Relaxed structures: MoS2

Biaxial strain was applied to MoS2 in the (0001) plane. Positive strain is tensile. The atoms and the rest of the lattice relaxed, so that the only stress is the imposed one.

MoS2 (P-6m2), unstable to distortion according to a learned potential, relaxed in HSE06+D3 (VASP):
{"group": "P-6m2", "cell": {"a": 3.134, "c": 19.221}, "sites": [["Mo", "1a", 0, 0, 0], ["Mo", "2h", "1/3", "2/3", 0.3242], ["S", "2g", 0, 0, 0.2437], ["S", "2g", 0, 0, 0.4048], ["S", "2h", "1/3", "2/3", 0.0805]]}

MoS2 (P-6m2), unstable to distortion according to a learned potential, relaxed in rev-vdW-DF2 (Quantum ESPRESSO):
{"group": "P-6m2", "cell": {"a": 3.169, "c": 19.136}, "sites": [["Mo", "1a", 0, 0, 0], ["Mo", "2h", "1/3", "2/3", 0.3231], ["S", "2g", 0, 0, 0.241], ["S", "2g", 0, 0, 0.4051], ["S", "2h", "1/3", "2/3", 0.0821]]}

MoS2 (P-6m2), -1.5% biaxial strain in the (0001) plane, relaxed in HSE06+D3 (VASP):
{"group": "P-6m2", "cell": {"a": 3.087, "c": 19.303}, "sites": [["Mo", "1a", 0, 0, 0], ["Mo", "2h", "1/3", "2/3", 0.3243], ["S", "2g", 0, 0, 0.2433], ["S", "2g", 0, 0, 0.4053], ["S", "2h", "1/3", "2/3", 0.081]]}

MoS2 (P-6m2), -1.5% biaxial strain in the (0001) plane, relaxed in rev-vdW-DF2 (Quantum ESPRESSO):
{"group": "P-6m2", "cell": {"a": 3.122, "c": 19.248}, "sites": [["Mo", "1a", 0, 0, 0], ["Mo", "2h", "1/3", "2/3", 0.3233], ["S", "2g", 0, 0, 0.2408], ["S", "2g", 0, 0, 0.4057], ["S", "2h", "1/3", "2/3", 0.0825]]}

MoS2 (P-6m2), -1.5% biaxial strain in the (0001) plane, relaxed in r2SCAN+D3(BJ) (VASP):
{"group": "P-6m2", "cell": {"a": 3.121, "c": 19.15}, "sites": [["Mo", "1a", 0, 0, 0], ["Mo", "2h", "1/3", "2/3", 0.3237], ["S", "2g", 0, 0, 0.2418], ["S", "2g", 0, 0, 0.4057], ["S", "2h", "1/3", "2/3", 0.082]]}

MoS2 (P-6m2), +1.5% biaxial strain in the (0001) plane, relaxed in HSE06+D3 (VASP):
{"group": "P-6m2", "cell": {"a": 3.181, "c": 19.119}, "sites": [["Mo", "1a", 0, 0, 0], ["Mo", "2h", "1/3", "2/3", 0.3241], ["S", "2g", 0, 0, 0.2439], ["S", "2g", 0, 0, 0.4043], ["S", "2h", "1/3", "2/3", 0.0802]]}

MoS2 (P-6m2), +1.5% biaxial strain in the (0001) plane, relaxed in rev-vdW-DF2 (Quantum ESPRESSO):
{"group": "P-6m2", "cell": {"a": 3.217, "c": 19.024}, "sites": [["Mo", "1a", 0, 0, 0], ["Mo", "2h", "1/3", "2/3", 0.323], ["S", "2g", 0, 0, 0.2412], ["S", "2g", 0, 0, 0.4047], ["S", "2h", "1/3", "2/3", 0.0817]]}

MoS2 (P-6m2), +1.5% biaxial strain in the (0001) plane, relaxed in r2SCAN+D3(BJ) (VASP):
{"group": "P-6m2", "cell": {"a": 3.216, "c": 18.96}, "sites": [["Mo", "1a", 0, 0, 0], ["Mo", "2h", "1/3", "2/3", 0.3234], ["S", "2g", 0, 0, 0.2422], ["S", "2g", 0, 0, 0.4046], ["S", "2h", "1/3", "2/3", 0.0812]]}

MoS2 (P-6m2), +3% biaxial strain in the (0001) plane, relaxed in HSE06+D3 (VASP):
{"group": "P-6m2", "cell": {"a": 3.228, "c": 19.037}, "sites": [["Mo", "1a", 0, 0, 0], ["Mo", "2h", "1/3", "2/3", 0.3239], ["S", "2g", 0, 0, 0.2441], ["S", "2g", 0, 0, 0.4037], ["S", "2h", "1/3", "2/3", 0.0798]]}

MoS2 (P-6m2), +3% biaxial strain in the (0001) plane, relaxed in rev-vdW-DF2 (Quantum ESPRESSO):
{"group": "P-6m2", "cell": {"a": 3.264, "c": 18.924}, "sites": [["Mo", "1a", 0, 0, 0], ["Mo", "2h", "1/3", "2/3", 0.3228], ["S", "2g", 0, 0, 0.2414], ["S", "2g", 0, 0, 0.4042], ["S", "2h", "1/3", "2/3", 0.0814]]}

MoS2 (P-6m2), +3% biaxial strain in the (0001) plane, relaxed in r2SCAN+D3(BJ) (VASP):
{"group": "P-6m2", "cell": {"a": 3.264, "c": 18.871}, "sites": [["Mo", "1a", 0, 0, 0], ["Mo", "2h", "1/3", "2/3", 0.3231], ["S", "2g", 0, 0, 0.2423], ["S", "2g", 0, 0, 0.4039], ["S", "2h", "1/3", "2/3", 0.0808]]}

MoS2 (P-6m2), +3% biaxial strain in the (0001) plane, other dimensions held, relaxed in HSE06+D3 (VASP):
{"group": "P-6m2", "cell": {"a": 3.228, "c": 19.218}, "sites": [["Mo", "1a", 0, 0, 0], ["Mo", "2h", "1/3", "2/3", 0.3239], ["S", "2g", 0, 0, 0.2449], ["S", "2g", 0, 0, 0.403], ["S", "2h", "1/3", "2/3", 0.079]]}

MoS2 (P-6m2), +3% biaxial strain in the (0001) plane, other dimensions held, relaxed in rev-vdW-DF2 (Quantum ESPRESSO):
{"group": "P-6m2", "cell": {"a": 3.264, "c": 19.135}, "sites": [["Mo", "1a", 0, 0, 0], ["Mo", "2h", "1/3", "2/3", 0.3224], ["S", "2g", 0, 0, 0.2419], ["S", "2g", 0, 0, 0.403], ["S", "2h", "1/3", "2/3", 0.0806]]}

MoS2 (P-6m2), +3% biaxial strain in the (0001) plane, other dimensions held, relaxed in r2SCAN+D3(BJ) (VASP):
{"group": "P-6m2", "cell": {"a": 3.264, "c": 19.055}, "sites": [["Mo", "1a", 0, 0, 0], ["Mo", "2h", "1/3", "2/3", 0.3229], ["S", "2g", 0, 0, 0.2428], ["S", "2g", 0, 0, 0.4029], ["S", "2h", "1/3", "2/3", 0.0801]]}
